Relaxed structures: In3GaP3Sb

In In3GaP3Sb, every P atom was replaced by N or As. Each began in the structure of In3GaP3Sb, and the atoms and the lattice relaxed within its symmetry.

In3GaP3Sb (Pm), relaxed in vdW-DF-C09 (SIESTA):
{"group": "Pm", "cell": {"a": 7.327, "b": 4.211, "c": 7.362, "beta": 109.45}, "sites": [["Ga", "1b", 0.0085, 0.5, 0.5186], ["In", "1a", 0.0117, 0, 0.9824], ["In", "1a", 0.4987, 0, 0.5018], ["In", "1b", 0.4813, 0.5, 0.9926], ["P", "1a", 0.3767, 0, 0.1282], ["P", "1a", 0.8837, 0, 0.614], ["P", "1b", 0.3603, 0.5, 0.6219], ["Sb", "1b", 0.8792, 0.5, 0.1405]]}

In3GaN3Sb (Pm), relaxed in PBEsol (Quantum ESPRESSO):
{"group": "Pm", "cell": {"a": 6.311, "b": 3.415, "c": 7.047, "beta": 96.11}, "sites": [["Ga", "1b", 0.5848, 0.5, 0.0811], ["In", "1a", 0.0071, 0, 0.0315], ["In", "1a", 0.4121, 0, 0.4529], ["In", "1b", 0.9242, 0.5, 0.4516], ["N", "1a", 0.0803, 0, 0.335], ["N", "1a", 0.6727, 0, 0.9978], ["N", "1b", 0.5821, 0.5, 0.3622], ["Sb", "1b", 0.2366, 0.5, 0.7881]]}

In3GaN3Sb (Pm), relaxed in vdW-DF-C09 (SIESTA):
{"group": "Pm", "cell": {"a": 6.374, "b": 3.454, "c": 7.017, "beta": 95.45}, "sites": [["Ga", "1b", 0.5867, 0.5, 0.0761], ["In", "1a", 0.0079, 0, 0.0331], ["In", "1a", 0.4115, 0, 0.4558], ["In", "1b", 0.9211, 0.5, 0.4592], ["N", "1a", 0.0786, 0, 0.3398], ["N", "1a", 0.6736, 0, 0.9847], ["N", "1b", 0.5814, 0.5, 0.3607], ["Sb", "1b", 0.2392, 0.5, 0.7906]]}

In3GaAs3Sb (Pm), relaxed in PBEsol (Quantum ESPRESSO):
{"group": "Pm", "cell": {"a": 7.461, "b": 4.301, "c": 7.481, "beta": 109.38}, "sites": [["As", "1a", 0.3764, 0, 0.1274], ["As", "1a", 0.8835, 0, 0.6148], ["As", "1b", 0.3604, 0.5, 0.6211], ["Ga", "1b", 0.0056, 0.5, 0.5127], ["In", "1a", 0.0079, 0, 0.9878], ["In", "1a", 0.4994, 0, 0.5019], ["In", "1b", 0.4874, 0.5, 0.9944], ["Sb", "1b", 0.8794, 0.5, 0.1398]]}

In3GaAs3Sb (Pm), relaxed in vdW-DF-C09 (SIESTA):
{"group": "Pm", "cell": {"a": 7.523, "b": 4.337, "c": 7.542, "beta": 109.4}, "sites": [["As", "1a", 0.3765, 0, 0.1277], ["As", "1a", 0.8832, 0, 0.6149], ["As", "1b", 0.3608, 0.5, 0.6212], ["Ga", "1b", 0.0052, 0.5, 0.5123], ["In", "1a", 0.0078, 0, 0.9879], ["In", "1a", 0.4997, 0, 0.5022], ["In", "1b", 0.4876, 0.5, 0.9946], ["Sb", "1b", 0.8793, 0.5, 0.1392]]}

In3GaAs3Sb (Pm), held on the lattice of In3GaP3Sb, relaxed in PBEsol (Quantum ESPRESSO):
{"group": "Pm", "cell": {"a": 7.262, "b": 4.174, "c": 7.299, "beta": 109.39}, "sites": [["As", "1a", 0.3772, 0, 0.1294], ["As", "1a", 0.883, 0, 0.6129], ["As", "1b", 0.3596, 0.5, 0.621], ["Ga", "1b", 0.005, 0.5, 0.5131], ["In", "1a", 0.0074, 0, 0.9855], ["In", "1a", 0.5004, 0, 0.5032], ["In", "1b", 0.4874, 0.5, 0.9937], ["Sb", "1b", 0.8799, 0.5, 0.1412]]}

In3GaAs3Sb (Pm), held on the lattice of In3GaP3Sb, relaxed in vdW-DF-C09 (SIESTA):
{"group": "Pm", "cell": {"a": 7.327, "b": 4.211, "c": 7.361, "beta": 109.41}, "sites": [["As", "1a", 0.3774, 0, 0.1297], ["As", "1a", 0.8829, 0, 0.6133], ["As", "1b", 0.3598, 0.5, 0.6209], ["Ga", "1b", 0.0047, 0.5, 0.5126], ["In", "1a", 0.0077, 0, 0.9861], ["In", "1a", 0.5007, 0, 0.5036], ["In", "1b", 0.4873, 0.5, 0.9937], ["Sb", "1b", 0.8795, 0.5, 0.1402]]}
